Relaxed structures: Pt2S2SeTe

The amount of Ga in Pt2S2SeTe was varied, by putting it in place of one Pt atom (next to 3 S and 3 Te) in cells of 24 and 12 atoms. In each cell the atoms and the lattice relaxed.

Ga substituting for Pt (next to 3 S and 3 Te) in Pt2S2SeTe (P3m1), 12.5% Ga, relaxed in rev-vdW-DF2 (VASP):
{"group": "P3m1", "cell": {"a": 7.492, "c": 9.985}, "sites": [["Ga", "1a", 0, 0, 0.957], ["Pt", "1a", 0, 0, 0.5025], ["Pt", "3d", 0, 0.5, 0.5025], ["Pt", "3d", 0.5002, 0.0004, 0.9872], ["S", "1c", "2/3", "1/3", 0.3831], ["S", "1c", "2/3", "1/3", 0.8676], ["S", "3d", 0.1671, 0.3342, 0.3867], ["S", "3d", 0.1718, 0.3435, 0.8593], ["Se", "1b", "1/3", "2/3", 0.6335], ["Se", "3d", 0.3347, 0.1674, 0.632], ["Te", "1b", "1/3", "2/3", 0.1355], ["Te", "3d", 0.3336, 0.1668, 0.1393]]}

Ga substituting for Pt (next to 3 S and 3 Te) in Pt2S2SeTe (P3m1), 25% Ga, relaxed in rev-vdW-DF2 (VASP):
12
Lattice="1.85 -3.2043 0 -3.7 0 0 0 0 -21.2124" pbc="T T T"
Pt -1.85 -1.068 -21.087
S 0 -2.136 -19.856
Se 0 0 -17.563
Pt -1.85 -1.068 -16.258
S 0 -2.136 -15.062
Te 0 0 -12.128
Ga -1.85 -1.068 -10.114
S 0 -2.136 -8.932
Se 0 0 -6.444
Pt -1.85 -1.068 -5.114
S 0 -2.136 -3.934
Te 0 0 -1.39
